Crystal record: TiWRu2Co2 (Pmma)

This crystal was derived from TiRuCo (Imma; itself made from NbCo2 by substitution) by making a 2 + 2 superlattice of Ti and W (001) planes.

How was it computed?
VASP relaxed the cell in LDA, with PBE PAW potentials (Ti_sv, Co, Ru_pv, W_sv), a 450 eV cutoff, Gaussian smearing of 0.1 eV. A copy was also relaxed with the machine-learned potential SevenNet-l3i5.

Computing times, on virtual CPUs of a shared server
Method | k-points | One run
LDA (VASP) | 6×6×4 | 2.3 min on 4 CPUs
SevenNet-l3i5 | n/a | 1 s on 1 CPU
One run is the wall time to compute the 12-atom cell from scratch, at fixed geometry with those k-points, plus any analysis of its bands, orbitals and charges, which differs between methods.

A machine-learned potential finds that this structure, once disturbed, distorts and gains at least 160 meV per atom. The density of states is a broadened average over interpolated bands, and can be 20% or more from the value at the Fermi level itself. The properties listed below are for a state with no moment on Co.

Where are the atoms?
data_TiWRu2Co2
_symmetry_space_group_name_H-M 'Pmma'
_symmetry_Int_Tables_number 51
_cell_length_a 4.671
_cell_length_b 4.904
_cell_length_c 6.777
_cell_angle_alpha 90
_cell_angle_beta 90
_cell_angle_gamma 90
loop_
_atom_site_label
_atom_site_fract_x
_atom_site_fract_y
_atom_site_fract_z
W1 0.25 0.5 0.3745
Ti1 0.25 0 0.1318
Co1 0 0.5 0
Co2 0 0 0.5
Ru1 0.25 0.2508 0.7487

What is known of its stability?
At 0 K, SevenNet-l3i5 finds it unstable, with imaginary vibration at the zone centre (down to 49i cm⁻¹).

What does the calculation predict?
Property | Method and value
Formation energy (eV/atom) | LDA gives −0.066, SevenNet-l3i5 gives −0.176
Volume per atom (Å³) | LDA gives 12.94, SevenNet-l3i5 gives 13.65
Bulk modulus (GPa) | SevenNet-l3i5 gives 205
Density of states within 0.4 eV of E_F (states/eV per atom) | LDA gives 1.35

It has no band gap in LDA, and the states at the Fermi level are mainly Co d and Ru d.